Crystal record: GaAlNBi (P3m1)

This crystal was built from InAlNSb (Cm; itself made from InSb by substitution) by replacing In by Ga, then replacing Sb by Bi.

Method
VASP relaxed the cell in r2SCAN, with PBE PAW potentials (N, Al, Ga_d, Bi_d), a 520 eV cutoff, Gaussian smearing of 0.1 eV. That geometry also served for RPA@r2SCAN (VASP). A copy was also relaxed with PBEsol (VASP).

Computing times, on virtual CPUs of a shared AMD EPYC server
Method | k-points | One run
r2SCAN (VASP) | 12×12×6 | 4.4 min on 1 CPU
PBEsol (VASP) | 12×12×6 | 86 s on 1 CPU
LAK (VASP) | 12×12×6 | 5 min on 1 CPU
OFR2 (VASP) | 12×12×6 | 2.7 min on 1 CPU
HSE06 (VASP) | 10×10×6 | 12 min on 16 CPUs
RPA@r2SCAN (VASP) | n/a | 47 min on 16 CPUs
One run is the wall time to compute the 4-atom cell from scratch, at fixed geometry with those k-points, plus any analysis of its bands, orbitals and charges, which differs between methods. HSE06 (VASP) takes its exact exchange from every second k-point along each axis. The RPA's time for a cell covers about twenty starts of its program, on the primitive cell and several k-meshes, which count as one run.

The cell's proportions changed by 46% as it relaxed. A machine-learned potential finds that this structure, once disturbed, distorts and gains at least 10 meV per atom. The RPA's numerical error is about 5 meV per atom in a crystal with a clear gap and 15 in one without, or at times three times that, so it doesn't resolve smaller differences. The Fermi velocity is from interpolated bands, which at times puts it 10 to 20% too low. The density of states is a broadened average over interpolated bands, and can be 20% or more from the value at the Fermi level itself.

Structure
The crystal is trigonal (P3m1). Its primitive cell in JSON:
{"lattice_angstrom": [[2.777, -1.6033, 0.0], [0.0, 3.2066, 0.0], [0.0, 0.0, 9.0523]], "species": ["N", "Al", "Ga", "Bi"], "fractional": [[0.6667, 0.3333, 0.6376], [0.6667, 0.3333, 0.8459], [0.3333, 0.6667, 0.5617], [0.3333, 0.6667, 0.2548]]}

Stability
At 0 K, the machine-learned potential PET-MAD-S 1.6 finds no imaginary vibration in a supercell of 64 atoms.

Properties
Property | r2SCAN | PBEsol | RPA@r2SCAN
Formation energy (eV/atom) | −0.105 | −0.116 | −0.113
Volume per atom (Å³) | 20.15 | 19.05 | n/a
Density of states at E_F (states/eV per atom) | 0.25 | 0.29 | n/a
Mean Fermi velocity (10⁵ m/s) | 8.8 | 7.9 | n/a

It has no band gap in r2SCAN. It has none in HSE06 either. With 16×16×8 k-points in place of 12×12×6, r2SCAN gives a mean Fermi velocity of 9.7 × 10⁵ m/s.